Relaxed structures: In2GaS3

Biaxial strain was applied to In2GaS3 in the (001) plane. Positive strain is tensile. Indices refer to the conventional cell of the ordered crystal (Immm). On the cubic axes of the simpler crystal in which Ga and In aren't told apart, (001) is of the type {110}. The atoms and the rest of the lattice relaxed, so that the only stress is the imposed one.

In2GaS3 (Immm), relaxed in PBE (VASP):
{"group": "Immm", "cell": {"a": 3.893, "b": 5.72, "c": 11.801}, "sites": [["Ga", "2a", 0, 0, 0], ["In", "4i", 0, 0, 0.3334], ["S", "2d", 0, 0.5, 0], ["S", "4j", 0, 0.5, 0.3265]]}

In2GaS3 (Immm), -1.5% biaxial strain in the (001) plane, relaxed in PBE (VASP):
{"group": "Immm", "cell": {"a": 3.834, "b": 5.634, "c": 11.951}, "sites": [["Ga", "2a", 0, 0, 0], ["In", "4i", 0, 0, 0.3337], ["S", "2d", 0, 0.5, 0], ["S", "4j", 0, 0.5, 0.3271]]}

In2GaS3 (Immm), -0.75% biaxial strain in the (001) plane, relaxed in PBE (VASP):
{"group": "Immm", "cell": {"a": 3.863, "b": 5.677, "c": 11.877}, "sites": [["Ga", "2a", 0, 0, 0], ["In", "4i", 0, 0, 0.3335], ["S", "2d", 0, 0.5, 0], ["S", "4j", 0, 0.5, 0.3267]]}

In2GaS3 (Immm), +0.75% biaxial strain in the (001) plane, relaxed in PBE (VASP):
{"group": "Immm", "cell": {"a": 3.922, "b": 5.763, "c": 11.728}, "sites": [["Ga", "2a", 0, 0, 0], ["In", "4i", 0, 0, 0.3332], ["S", "2d", 0, 0.5, 0], ["S", "4j", 0, 0.5, 0.3263]]}

In2GaS3 (Immm), +1.5% biaxial strain in the (001) plane, relaxed in PBE (VASP):
{"group": "Immm", "cell": {"a": 3.951, "b": 5.806, "c": 11.657}, "sites": [["Ga", "2a", 0, 0, 0], ["In", "4i", 0, 0, 0.333], ["S", "2d", 0, 0.5, 0], ["S", "4j", 0, 0.5, 0.3264]]}

In2GaS3 (Immm), +1.5% biaxial strain in the (001) plane, relaxed in r2SCAN (VASP):
{"group": "Immm", "cell": {"a": 3.913, "b": 5.737, "c": 11.573}, "sites": [["Ga", "2a", 0, 0, 0], ["In", "4i", 0, 0, 0.3334], ["S", "2d", 0, 0.5, 0], ["S", "4j", 0, 0.5, 0.3257]]}

In2GaS3 (Immm), +1.5% biaxial strain in the (001) plane, other dimensions held, relaxed in PBE (VASP):
{"group": "Immm", "cell": {"a": 3.951, "b": 5.806, "c": 11.803}, "sites": [["Ga", "2a", 0, 0, 0], ["In", "4i", 0, 0, 0.3334], ["S", "2d", 0, 0.5, 0], ["S", "4j", 0, 0.5, 0.3246]]}
